Relaxed structures: KPbBi

Films of KPbBi were cut with (10-10) or (11-20) faces. Each has the bulk's composition, and bare surfaces. Indices refer to the conventional cell of the ordered crystal (P63mc). The in-plane lattice was held at the bulk's, and all atoms relaxed.

KPbBi (P63mc), relaxed in PBEsol (Quantum ESPRESSO):
{"group": "P6_3mc", "cell": {"a": 4.651, "c": 12.506}, "sites": [["Bi", "2b", "1/3", "2/3", 0.3185], ["K", "2b", "1/3", "2/3", 0.0003], ["Pb", "2a", 0, 0, 0.2003]]}

The (10-10) surface of KPbBi (P63mc), 12.0 Å film, relaxed in r2SCAN (VASP):
18
Lattice="4.6875 0 0 0 12.6491 0 0 0 23.6926" pbc="T T F"
Bi 0 2.856 6.15
K 0 6.482 6.338
Pb 2.344 9.473 7.356
Pb 2.344 3.657 7.831
K 0 0.028 8.544
Bi 0 8.859 9.138
K 2.344 6.334 10.389
Bi 2.344 2.133 10.498
Pb 0 3.726 11.719
Pb 0 10.05 11.974
Bi 2.344 8.457 13.194
K 2.344 0.01 13.304
Bi 0 2.534 14.555
K 0 6.352 15.149
Pb 2.344 9.981 15.862
Pb 2.344 3.149 16.336
K 0 0.157 17.355
Bi 0 9.181 17.543

The (10-10) surface of KPbBi (P63mc), 12.0 Å film, relaxed in PBEsol (Quantum ESPRESSO):
18
Lattice="4.6505 0 0 0 12.5061 0 0 0 23.6926" pbc="T T F"
Bi 0 2.859 6.183
K 0 6.432 6.391
Pb 2.325 9.385 7.396
Pb 2.325 3.579 7.899
K 0 0.039 8.55
Bi 0 8.771 9.179
K 2.325 6.257 10.366
Bi 2.325 2.05 10.533
Pb 0 3.683 11.689
Pb 0 9.937 12.004
Bi 2.325 8.303 13.16
K 2.325 0.004 13.326
Bi 0 2.518 14.513
K 0 6.292 15.143
Pb 2.325 9.832 15.793
Pb 2.325 3.132 16.296
K 0 0.179 17.302
Bi 0 9.112 17.51

The (11-20) surface of KPbBi (P63mc), 9.3 Å film, relaxed in r2SCAN (VASP):
24
Lattice="12.6491 0 0 0 8.119 0 0 0 19.9451" pbc="T T F"
K 0.671 1.516 5.766
K 6.996 6.603 5.766
Bi 9.725 0.701 6.725
Bi 3.401 7.418 6.725
Pb 10.389 3.452 7.769
Pb 4.064 4.667 7.769
K 6.284 1.555 8.035
K 12.609 6.564 8.035
Bi 1.168 3.326 8.676
Bi 7.493 4.793 8.676
Pb 2.902 0.903 9.296
Pb 9.226 7.216 9.296
Pb 9.226 3.156 10.65
Pb 2.902 4.963 10.65
Bi 7.493 0.733 11.269
Bi 1.168 7.386 11.269
K 12.609 2.505 11.91
K 6.284 5.614 11.91
Pb 4.064 0.608 12.176
Pb 10.389 7.511 12.176
Bi 3.401 3.358 13.221
Bi 9.725 4.761 13.221
K 6.996 2.543 14.179
K 0.671 5.576 14.179

The (11-20) surface of KPbBi (P63mc), 9.3 Å film, relaxed in PBEsol (Quantum ESPRESSO):
24
Lattice="12.5061 0 0 0 8.055 0 0 0 19.9451" pbc="T T F"
K 0.688 1.518 5.788
K 6.941 6.537 5.788
Bi 9.632 0.693 6.752
Bi 3.379 7.362 6.752
Pb 10.285 3.438 7.807
Pb 4.032 4.616 7.807
K 6.228 1.501 8.032
K 12.481 6.554 8.032
Bi 1.102 3.326 8.679
Bi 7.355 4.729 8.679
Pb 2.853 0.926 9.293
Pb 9.106 7.129 9.293
Pb 9.106 3.102 10.652
Pb 2.853 4.953 10.652
Bi 7.355 0.702 11.266
Bi 1.102 7.353 11.266
K 12.481 2.526 11.913
K 6.228 5.529 11.913
Pb 4.032 0.589 12.138
Pb 10.285 7.466 12.138
Bi 3.379 3.335 13.193
Bi 9.632 4.72 13.193
K 6.941 2.509 14.157
K 0.688 5.546 14.157
